Relaxed structures: InSb

Films of InSb with (110) faces were cut to different thicknesses. Each has the bulk's composition, and bare surfaces. The in-plane lattice was held at the bulk's, and all atoms relaxed.

The (110) surface of InSb (F-43m), 4.7 Å film, relaxed in r2SCAN (VASP):
4
Lattice="6.5591 0 0 0 4.638 0 0 0 15.3458" pbc="T T F"
Sb 1.888 0 6.198
In 3.031 2.319 7.349
In 6.311 0 7.997
Sb 5.168 2.319 9.147

The (110) surface of InSb (F-43m), 7.0 Å film, relaxed in r2SCAN (VASP):
6
Lattice="6.5591 0 0 0 4.638 0 0 0 17.6916" pbc="T T F"
Sb 1.595 0 6.256
In 3.033 2.319 6.981
In 0.327 0 8.846
Sb 5.176 2.319 8.846
In 3.033 2.319 10.711
Sb 1.595 0 11.435

The (110) surface of InSb (F-43m), 9.4 Å film, relaxed in r2SCAN (VASP):
8
Lattice="6.5591 0 0 0 4.638 0 0 0 20.0374" pbc="T T F"
Sb 1.609 0 6.229
In 2.956 2.319 7.123
In 0.183 0 8.698
Sb 5.091 2.319 8.955
Sb 1.811 0 11.083
In 3.463 2.319 11.34
In 6.235 0 12.914
Sb 4.889 2.319 13.808

The (110) surface of InSb (F-43m), 11.7 Å film, relaxed in r2SCAN (VASP):
10
Lattice="6.5591 0 0 0 4.638 0 0 0 22.3833" pbc="T T F"
Sb 1.544 0 6.28
In 2.921 2.319 7.099
In 0.176 0 8.789
Sb 5.082 2.319 8.891
Sb 1.744 0 11.192
In 3.407 2.319 11.192
Sb 5.082 2.319 13.492
In 0.176 0 13.594
In 2.921 2.319 15.284
Sb 1.544 0 16.103
